Relaxed structures: NbWSiC3

One point defect at a time was put into NbWSiC3: Nb-on-Si antisite; W vacancy; Si-on-W antisite. The perfect cell has 24 atoms. Its lattice was held, and the atoms relaxed.

NbWSiC3 (P3m1), relaxed in PBEsol (VASP):
{"group": "P3m1", "cell": {"a": 3.167, "c": 8.467}, "sites": [["C", "1a", 0, 0, 0.0153], ["C", "1b", "1/3", "2/3", 0.3081], ["C", "1c", "2/3", "1/3", 0.662], ["Nb", "1c", "2/3", "1/3", 0.4167], ["Si", "1b", "1/3", "2/3", 0.0817], ["W", "1a", 0, 0, 0.7662]]}

A neutral Nb-on-Si antisite in NbWSiC3 (P3m1), 24-atom cell, relaxed in r2SCAN (VASP):
{"group": "P3m1", "cell": {"a": 6.372, "c": 8.475}, "sites": [["C", "1a", 0, 0, 0.6838], ["C", "1b", "1/3", "2/3", 0.9835], ["C", "1c", "2/3", "1/3", 0.3327], ["C", "3d", 0.1682, 0.3364, 0.3391], ["C", "3d", 0.3604, 0.1802, 0.9883], ["C", "3d", 0.503, 0.0059, 0.6921], ["Nb", "1a", 0, 0, 0.9299], ["Nb", "1c", "2/3", "1/3", 0.5785], ["Nb", "3d", 0.1687, 0.3375, 0.5845], ["Si", "3d", 0.0001, 0.5001, 0.9139], ["W", "1b", "1/3", "2/3", 0.2348], ["W", "3d", 0.326, 0.163, 0.2344]]}

A neutral Nb-on-Si antisite in NbWSiC3 (P3m1), 24-atom cell, relaxed in PBEsol (VASP):
{"group": "P3m1", "cell": {"a": 6.334, "c": 8.467}, "sites": [["C", "1a", 0, 0, 0.6837], ["C", "1b", "1/3", "2/3", 0.9846], ["C", "1c", "2/3", "1/3", 0.3341], ["C", "3d", 0.1678, 0.3356, 0.3397], ["C", "3d", 0.3598, 0.1799, 0.9891], ["C", "3d", 0.5029, 0.0058, 0.6918], ["Nb", "1a", 0, 0, 0.9283], ["Nb", "1c", "2/3", "1/3", 0.578], ["Nb", "3d", 0.1687, 0.3375, 0.5842], ["Si", "3d", 0.0016, 0.5008, 0.914], ["W", "1b", "1/3", "2/3", 0.2341], ["W", "3d", 0.3272, 0.1636, 0.2336]]}

A neutral W vacancy in NbWSiC3 (P3m1), 24-atom cell, relaxed in r2SCAN (VASP):
{"group": "P3m1", "cell": {"a": 6.372, "c": 8.475}, "sites": [["C", "1a", 0, 0, 0.9726], ["C", "1b", "1/3", "2/3", 0.3164], ["C", "1c", "2/3", "1/3", 0.6949], ["C", "3d", 0.1686, 0.3373, 0.6917], ["C", "3d", 0.3336, 0.1668, 0.3372], ["C", "3d", 0.5004, 0.0007, 0.9896], ["Nb", "1b", "1/3", "2/3", 0.5792], ["Nb", "3d", 0.3343, 0.1671, 0.5788], ["Si", "1c", "2/3", "1/3", 0.9209], ["Si", "3d", 0.164, 0.328, 0.9223], ["W", "3d", 0.5081, 0.0161, 0.2411]]}

A neutral W vacancy in NbWSiC3 (P3m1), 24-atom cell, relaxed in PBEsol (VASP):
{"group": "P3m1", "cell": {"a": 6.334, "c": 8.467}, "sites": [["C", "1a", 0, 0, 0.9739], ["C", "1b", "1/3", "2/3", 0.3179], ["C", "1c", "2/3", "1/3", 0.6938], ["C", "3d", 0.169, 0.3379, 0.6923], ["C", "3d", 0.3288, 0.1644, 0.3366], ["C", "3d", 0.5003, 0.0007, 0.9907], ["Nb", "1b", "1/3", "2/3", 0.5777], ["Nb", "3d", 0.333, 0.1665, 0.5778], ["Si", "1c", "2/3", "1/3", 0.9204], ["Si", "3d", 0.1647, 0.3294, 0.9228], ["W", "3d", 0.5081, 0.0163, 0.2406]]}

A neutral Si-on-W antisite in NbWSiC3 (P3m1), 24-atom cell, relaxed in r2SCAN (VASP):
{"group": "P3m1", "cell": {"a": 6.372, "c": 8.475}, "sites": [["C", "1a", 0, 0, 0.9936], ["C", "1b", "1/3", "2/3", 0.3073], ["C", "1c", "2/3", "1/3", 0.7068], ["C", "3d", 0.0025, 0.5012, 0.9968], ["C", "3d", 0.1665, 0.333, 0.6912], ["C", "3d", 0.293, 0.1465, 0.3176], ["Nb", "1b", "1/3", "2/3", 0.5646], ["Nb", "3d", 0.3459, 0.173, 0.5788], ["Si", "1a", 0, 0, 0.2187], ["Si", "1c", "2/3", "1/3", 0.9318], ["Si", "3d", 0.1672, 0.3344, 0.9211], ["W", "3d", 0.5131, 0.0262, 0.2536]]}

A neutral Si-on-W antisite in NbWSiC3 (P3m1), 24-atom cell, relaxed in PBEsol (VASP):
{"group": "P3m1", "cell": {"a": 6.334, "c": 8.467}, "sites": [["C", "1a", 0, 0, 0.9929], ["C", "1b", "1/3", "2/3", 0.3102], ["C", "1c", "2/3", "1/3", 0.7051], ["C", "3d", 0.0026, 0.5013, 0.9977], ["C", "3d", 0.1664, 0.3329, 0.6912], ["C", "3d", 0.2934, 0.1467, 0.3201], ["Nb", "1b", "1/3", "2/3", 0.5647], ["Nb", "3d", 0.3445, 0.1723, 0.5781], ["Si", "1a", 0, 0, 0.2174], ["Si", "1c", "2/3", "1/3", 0.9313], ["Si", "3d", 0.1672, 0.3343, 0.9209], ["W", "3d", 0.5128, 0.0255, 0.2515]]}
